Relaxed structures: BaPtZnIn

In BaPtZnIn, a fraction x of the Zn atoms was replaced by Al. Every composition used one cell of 12 atoms with 3 of these sites, and the atoms and the lattice relaxed.

BaPtZnIn (Cm), relaxed in r2SCAN (our DFT code):
{"group": "Cm", "cell": {"a": 7.804, "b": 4.506, "c": 6.6, "beta": 113.2}, "sites": [["Ba", "2a", 0.0001, 0, 0.0005], ["In", "2a", 0.3074, 0.5, 0.4221], ["Pt", "2a", 0.2011, 0, 0.6032], ["Zn", "2a", 0.0372, 0.5, 0.6116]]}

BaPtZnIn (Cm), relaxed in PBEsol (our DFT code):
{"group": "Cm", "cell": {"a": 7.75, "b": 4.475, "c": 6.481, "beta": 113.49}, "sites": [["Ba", "2a", 0.0002, 0, 0.0002], ["In", "2a", 0.1939, 0, 0.5818], ["Pt", "2a", 0.2986, 0.5, 0.3957], ["Zn", "2a", 0.4616, 0, 0.3848]]}

BaPtZnIn (Cm), relaxed in SG4 (VASP):
{"group": "Cm", "cell": {"a": 7.764, "b": 4.483, "c": 6.47, "beta": 113.59}, "sites": [["Ba", "2a", 0.0004, 0, 0.0013], ["In", "2a", 0.3067, 0.5, 0.4198], ["Pt", "2a", 0.2008, 0, 0.6024], ["Zn", "2a", 0.038, 0.5, 0.6138]]}

BaPtZnIn (Cm), relaxed in r2SCAN+SOC (our DFT code):
{"group": "Cm", "cell": {"a": 7.797, "b": 4.501, "c": 6.595, "beta": 113.21}, "sites": [["Ba", "2a", 0.0002, 0, 0.0008], ["In", "2a", 0.3076, 0.5, 0.4225], ["Pt", "2a", 0.2008, 0, 0.6024], ["Zn", "2a", 0.0372, 0.5, 0.6117]]}

BaPtZnIn (Cm), relaxed in HSE06 (our DFT code):
{"group": "Cm", "cell": {"a": 7.862, "b": 4.54, "c": 6.595, "beta": 113.4}, "sites": [["Ba", "2a", 0.499, 0.5, 0.9971], ["In", "2a", 0.1918, 0, 0.5756], ["Pt", "2a", 0.3, 0.5, 0.4], ["Zn", "2a", 0.4633, 0, 0.39]]}

Ba3Pt3AlZn2In3 (Cm), relaxed in PBEsol (our DFT code):
{"group": "Cm", "cell": {"a": 7.767, "b": 13.449, "c": 6.476, "beta": 113.6}, "sites": [["Al", "2a", 0.1301, 0, 0.3922], ["Ba", "2a", 0.1604, 0.5, 0.998], ["Ba", "4b", 0.1685, 0.166, 0.9957], ["In", "2a", 0.3513, 0.5, 0.5827], ["In", "4b", 0.3647, 0.1708, 0.5802], ["Pt", "2a", 0.4555, 0, 0.3942], ["Pt", "4b", 0.4702, 0.3381, 0.3977], ["Zn", "4b", 0.1291, 0.333, 0.3868]]}

Ba3Pt3AlZn2In3 (Cm), relaxed in SG4 (VASP):
{"group": "Cm", "cell": {"a": 7.777, "b": 13.466, "c": 6.468, "beta": 113.67}, "sites": [["Al", "2a", 0.1307, 0, 0.3939], ["Ba", "2a", 0.1603, 0.5, 0.9966], ["Ba", "4b", 0.168, 0.1656, 0.9945], ["In", "2a", 0.3509, 0.5, 0.581], ["In", "4b", 0.3641, 0.1708, 0.5788], ["Pt", "2a", 0.456, 0, 0.396], ["Pt", "4b", 0.4707, 0.3381, 0.3991], ["Zn", "4b", 0.1294, 0.333, 0.3878]]}

Ba3Pt3AlZn2In3 (Cm), relaxed in r2SCAN+SOC (our DFT code):
{"group": "Cm", "cell": {"a": 7.809, "b": 13.531, "c": 6.585, "beta": 113.27}, "sites": [["Al", "2a", 0.2018, 0, 0.6038], ["Ba", "2a", 0.1729, 0.5, 0.003], ["Ba", "4b", 0.1654, 0.1661, 0.005], ["In", "2a", 0.4836, 0, 0.4223], ["In", "4b", 0.4702, 0.3292, 0.4242], ["Pt", "2a", 0.3779, 0.5, 0.6039], ["Pt", "4b", 0.3621, 0.1615, 0.601], ["Zn", "4b", 0.2029, 0.333, 0.6094]]}

Ba3Pt3AlZn2In3 (Cm), relaxed in HSE06 (our DFT code):
{"group": "Cm", "cell": {"a": 7.875, "b": 13.643, "c": 6.572, "beta": 113.58}, "sites": [["Al", "2a", 0.1325, 0, 0.3988], ["Ba", "2a", 0.1616, 0.5, 0.9946], ["Ba", "4b", 0.1663, 0.1653, 0.9927], ["In", "2a", 0.3484, 0.5, 0.5739], ["In", "4b", 0.3623, 0.1709, 0.5731], ["Pt", "2a", 0.4544, 0, 0.3988], ["Pt", "4b", 0.473, 0.3394, 0.4017], ["Zn", "4b", 0.1312, 0.333, 0.3933]]}

Ba3Pt3Al2ZnIn3 (Cm), relaxed in PBEsol (our DFT code):
{"group": "Cm", "cell": {"a": 7.772, "b": 13.47, "c": 6.478, "beta": 113.53}, "sites": [["Al", "4b", 0.3699, 0.1662, 0.6084], ["Ba", "2a", 0.3291, 0, 0.0093], ["Ba", "4b", 0.3394, 0.3328, 0.007], ["In", "2a", 0.1289, 0, 0.4202], ["In", "4b", 0.1445, 0.338, 0.4169], ["Pt", "2a", 0.0228, 0.5, 0.5991], ["Pt", "4b", 0.0397, 0.1722, 0.6034], ["Zn", "2a", 0.3696, 0.5, 0.6121]]}

Ba3Pt3Al2ZnIn3 (Cm), relaxed in HSE06 (our DFT code):
{"group": "Cm", "cell": {"a": 7.863, "b": 13.628, "c": 6.578, "beta": 113.42}, "sites": [["Al", "4b", 0.3678, 0.1663, 0.6028], ["Ba", "2a", 0.332, 0, 0.0112], ["Ba", "4b", 0.339, 0.3321, 0.0093], ["In", "2a", 0.1313, 0, 0.4263], ["In", "4b", 0.147, 0.338, 0.4248], ["Pt", "2a", 0.0189, 0.5, 0.5951], ["Pt", "4b", 0.0397, 0.1733, 0.5998], ["Zn", "2a", 0.3679, 0.5, 0.6061]]}

BaPtAlIn (Cm), relaxed in r2SCAN (our DFT code):
{"group": "Cm", "cell": {"a": 7.77, "b": 4.49, "c": 6.677, "beta": 112.8}, "sites": [["Al", "2a", 0.0367, 0.5, 0.6102], ["Ba", "2a", 0.0036, 0, 0.0101], ["In", "2a", 0.3051, 0.5, 0.4157], ["Pt", "2a", 0.2004, 0, 0.6014]]}

BaPtAlIn (Cm), relaxed in PBEsol (our DFT code):
{"group": "Cm", "cell": {"a": 7.726, "b": 4.464, "c": 6.554, "beta": 113.1}, "sites": [["Al", "2a", 0.4618, 0, 0.385], ["Ba", "2a", 0.4964, 0.5, 0.99], ["In", "2a", 0.1962, 0, 0.5883], ["Pt", "2a", 0.2998, 0.5, 0.3993]]}

BaPtAlIn (Cm), relaxed in SG4 (VASP):
{"group": "Cm", "cell": {"a": 7.729, "b": 4.466, "c": 6.546, "beta": 113.14}, "sites": [["Al", "2a", 0.4619, 0, 0.3855], ["Ba", "2a", 0.4963, 0.5, 0.9896], ["In", "2a", 0.1957, 0, 0.587], ["Pt", "2a", 0.3003, 0.5, 0.4005]]}

BaPtAlIn (Cm), relaxed in HSE06 (our DFT code):
{"group": "Cm", "cell": {"a": 7.791, "b": 4.499, "c": 6.671, "beta": 112.9}, "sites": [["Al", "2a", 0.4628, 0, 0.3883], ["Ba", "2a", 0.4965, 0.5, 0.9899], ["In", "2a", 0.1942, 0, 0.5823], ["Pt", "2a", 0.3007, 0.5, 0.402]]}
